Relaxed structures: NaZnSb

In NaZnSb, one Zn atom in 8 was replaced by Ga, Ag or Au. All runs used one cell of 24 atoms, in which the atoms and the lattice relaxed.

NaZnSb (P4/nmm), relaxed in r2SCAN (VASP):
{"group": "P4/nmm", "origin": 2, "cell": {"a": 4.42, "c": 7.429}, "sites": [["Na", "2c", 0.25, 0.25, 0.6565], ["Sb", "2c", 0.25, 0.25, 0.2229], ["Zn", "2a", 0.25, 0.75, 0]]}

Ag substituting for Zn in NaZnSb (P4/nmm), 1 in 8, relaxed in r2SCAN (VASP):
{"group": "I-4m2", "cell": {"a": 8.801, "c": 14.98}, "sites": [["Ag", "2a", 0, 0, 0], ["Na", "8i", 0, 0.2469, 0.3296], ["Na", "8i", 0, 0.2492, 0.8282], ["Sb", "8i", 0, 0.2522, 0.6088], ["Sb", "8i", 0, 0.2554, 0.1159], ["Zn", "2b", 0, 0, 0.5], ["Zn", "4f", 0, 0.5, 0.0028], ["Zn", "8g", 0.2422, 0.2422, 0]]}

Ag substituting for Zn in NaZnSb (P4/nmm), 1 in 8, relaxed in PBEsol (VASP):
{"group": "I-4m2", "cell": {"a": 8.742, "c": 14.955}, "sites": [["Ag", "2a", 0, 0, 0], ["Na", "8i", 0, 0.2464, 0.3296], ["Na", "8i", 0, 0.2493, 0.8267], ["Sb", "8i", 0, 0.2527, 0.6081], ["Sb", "8i", 0, 0.2542, 0.1161], ["Zn", "2b", 0, 0, 0.5], ["Zn", "4f", 0, 0.5, 0.0034], ["Zn", "8g", 0.2416, 0.2416, 0]]}
